Relaxed structures: YB3O6

Biaxial strain was applied to YB3O6 in the (100) plane. Positive strain is tensile. The atoms and the rest of the lattice relaxed, so that the only stress is the imposed one.

YB3O6 (Ibam), relaxed in r2SCAN:
{"group": "Ibam", "cell": {"a": 6.062, "b": 8.327, "c": 7.759}, "sites": [["B", "4a", 0, 0, 0.25], ["B", "8j", 0.1199, 0.1858, 0], ["O", "8j", 0.0664, 0.3412, 0], ["O", "16k", 0.1529, 0.1003, 0.1519], ["Y", "4b", 0, 0.5, 0.25]]}

YB3O6 (Ibam), relaxed in PBEsol:
{"group": "Ibam", "cell": {"a": 6.026, "b": 8.322, "c": 7.753}, "sites": [["B", "4a", 0, 0, 0.25], ["B", "8j", 0.1216, 0.1865, 0], ["O", "8j", 0.0662, 0.3423, 0], ["O", "16k", 0.1547, 0.1005, 0.1524], ["Y", "4b", 0, 0.5, 0.25]]}

YB3O6 (Ibam), relaxed in r2SCAN+SOC:
{"group": "Ibam", "cell": {"a": 6.062, "b": 8.327, "c": 7.759}, "sites": [["B", "4a", 0, 0, 0.25], ["B", "8j", 0.1199, 0.1858, 0], ["O", "8j", 0.0664, 0.3413, 0], ["O", "16k", 0.1529, 0.1003, 0.1519], ["Y", "4b", 0, 0.5, 0.25]]}

YB3O6 (Ibam), -2.4% biaxial strain in the (100) plane, relaxed in r2SCAN:
{"group": "Ibam", "cell": {"a": 6.165, "b": 8.127, "c": 7.573}, "sites": [["B", "4a", 0, 0, 0.25], ["B", "8j", 0.1205, 0.1886, 0], ["O", "8j", 0.0653, 0.3463, 0], ["O", "16k", 0.1531, 0.1029, 0.1542], ["Y", "4b", 0, 0.5, 0.25]]}

YB3O6 (Ibam), -2.4% biaxial strain in the (100) plane, relaxed in PBEsol:
{"group": "Ibam", "cell": {"a": 6.131, "b": 8.122, "c": 7.567}, "sites": [["B", "4b", 0, 0.5, 0.25], ["B", "8j", 0.1221, 0.3107, 0.5], ["O", "8j", 0.0653, 0.1526, 0.5], ["O", "16k", 0.1548, 0.3968, 0.3452], ["Y", "4a", 0, 0, 0.25]]}

YB3O6 (Ibam), -2.4% biaxial strain in the (100) plane, relaxed in r2SCAN+SOC:
{"group": "Ibam", "cell": {"a": 6.166, "b": 8.127, "c": 7.573}, "sites": [["B", "4b", 0, 0.5, 0.25], ["B", "8j", 0.1205, 0.3114, 0.5], ["O", "8j", 0.0653, 0.1537, 0.5], ["O", "16k", 0.1531, 0.3971, 0.3458], ["Y", "4a", 0, 0, 0.25]]}

YB3O6 (Ibam), -1.2% biaxial strain in the (100) plane, relaxed in r2SCAN:
{"group": "Ibam", "cell": {"a": 6.113, "b": 8.227, "c": 7.666}, "sites": [["B", "4b", 0, 0.5, 0.25], ["B", "8j", 0.1201, 0.3127, 0.5], ["O", "8j", 0.0657, 0.1562, 0.5], ["O", "16k", 0.153, 0.3984, 0.347], ["Y", "4a", 0, 0, 0.25]]}

YB3O6 (Ibam), -1.2% biaxial strain in the (100) plane, relaxed in PBEsol:
{"group": "Ibam", "cell": {"a": 6.078, "b": 8.222, "c": 7.66}, "sites": [["B", "4b", 0, 0.5, 0.25], ["B", "8j", 0.1217, 0.312, 0.5], ["O", "8j", 0.0655, 0.1551, 0.5], ["O", "16k", 0.1547, 0.3981, 0.3465], ["Y", "4a", 0, 0, 0.25]]}

YB3O6 (Ibam), -1.2% biaxial strain in the (100) plane, relaxed in r2SCAN+SOC:
{"group": "Ibam", "cell": {"a": 6.113, "b": 8.227, "c": 7.666}, "sites": [["B", "4b", 0, 0.5, 0.25], ["B", "8j", 0.1201, 0.3127, 0.5], ["O", "8j", 0.0657, 0.1561, 0.5], ["O", "16k", 0.153, 0.3984, 0.347], ["Y", "4a", 0, 0, 0.25]]}

YB3O6 (Ibam), +1.2% biaxial strain in the (100) plane, relaxed in r2SCAN:
{"group": "Ibam", "cell": {"a": 6.013, "b": 8.427, "c": 7.852}, "sites": [["B", "4b", 0, 0.5, 0.25], ["B", "8j", 0.1199, 0.3156, 0.5], ["O", "8j", 0.0673, 0.1615, 0.5], ["O", "16k", 0.1529, 0.401, 0.3491], ["Y", "4a", 0, 0, 0.25]]}

YB3O6 (Ibam), +1.2% biaxial strain in the (100) plane, relaxed in PBEsol:
{"group": "Ibam", "cell": {"a": 5.977, "b": 8.422, "c": 7.846}, "sites": [["B", "4b", 0, 0.5, 0.25], ["B", "8j", 0.1216, 0.315, 0.5], ["O", "8j", 0.0669, 0.1605, 0.5], ["O", "16k", 0.1547, 0.4008, 0.3487], ["Y", "4a", 0, 0, 0.25]]}

YB3O6 (Ibam), +1.2% biaxial strain in the (100) plane, relaxed in r2SCAN+SOC:
{"group": "Ibam", "cell": {"a": 6.013, "b": 8.427, "c": 7.852}, "sites": [["B", "4b", 0, 0.5, 0.25], ["B", "8j", 0.1199, 0.3156, 0.5], ["O", "8j", 0.0673, 0.1615, 0.5], ["O", "16k", 0.1529, 0.401, 0.3491], ["Y", "4a", 0, 0, 0.25]]}

YB3O6 (Ibam), +2.4% biaxial strain in the (100) plane, relaxed in r2SCAN:
{"group": "Ibam", "cell": {"a": 5.967, "b": 8.527, "c": 7.946}, "sites": [["B", "4b", 0, 0.5, 0.25], ["B", "8j", 0.12, 0.3172, 0.5], ["O", "8j", 0.0683, 0.1645, 0.5], ["O", "16k", 0.1531, 0.4023, 0.3501], ["Y", "4a", 0, 0, 0.25]]}

YB3O6 (Ibam), +2.4% biaxial strain in the (100) plane, relaxed in PBEsol:
{"group": "Ibam", "cell": {"a": 5.931, "b": 8.522, "c": 7.939}, "sites": [["B", "4b", 0, 0.5, 0.25], ["B", "8j", 0.1218, 0.3166, 0.5], ["O", "8j", 0.0677, 0.1635, 0.5], ["O", "16k", 0.1548, 0.4022, 0.3496], ["Y", "4a", 0, 0, 0.25]]}

YB3O6 (Ibam), +2.4% biaxial strain in the (100) plane, relaxed in r2SCAN+SOC:
{"group": "Ibam", "cell": {"a": 5.967, "b": 8.527, "c": 7.945}, "sites": [["B", "4b", 0, 0.5, 0.25], ["B", "8j", 0.12, 0.3172, 0.5], ["O", "8j", 0.0683, 0.1644, 0.5], ["O", "16k", 0.1531, 0.4023, 0.3501], ["Y", "4a", 0, 0, 0.25]]}

YB3O6 (Ibam), +2.4% biaxial strain in the (100) plane, other dimensions held, relaxed in r2SCAN:
{"group": "Ibam", "cell": {"a": 6.062, "b": 8.527, "c": 7.946}, "sites": [["B", "4b", 0, 0.5, 0.25], ["B", "8j", 0.1184, 0.3176, 0.5], ["O", "8j", 0.0654, 0.1649, 0.5], ["O", "16k", 0.1521, 0.4027, 0.35], ["Y", "4a", 0, 0, 0.25]]}

YB3O6 (Ibam), +2.4% biaxial strain in the (100) plane, other dimensions held, relaxed in PBEsol:
{"group": "Ibam", "cell": {"a": 6.026, "b": 8.522, "c": 7.939}, "sites": [["B", "4b", 0, 0.5, 0.25], ["B", "8j", 0.1202, 0.3171, 0.5], ["O", "8j", 0.065, 0.164, 0.5], ["O", "16k", 0.1539, 0.4025, 0.3496], ["Y", "4a", 0, 0, 0.25]]}

YB3O6 (Ibam), +2.4% biaxial strain in the (100) plane, other dimensions held, relaxed in r2SCAN+SOC:
{"group": "Ibam", "cell": {"a": 6.062, "b": 8.527, "c": 7.945}, "sites": [["B", "4b", 0, 0.5, 0.25], ["B", "8j", 0.1184, 0.3177, 0.5], ["O", "8j", 0.0655, 0.1649, 0.5], ["O", "16k", 0.1521, 0.4027, 0.35], ["Y", "4a", 0, 0, 0.25]]}
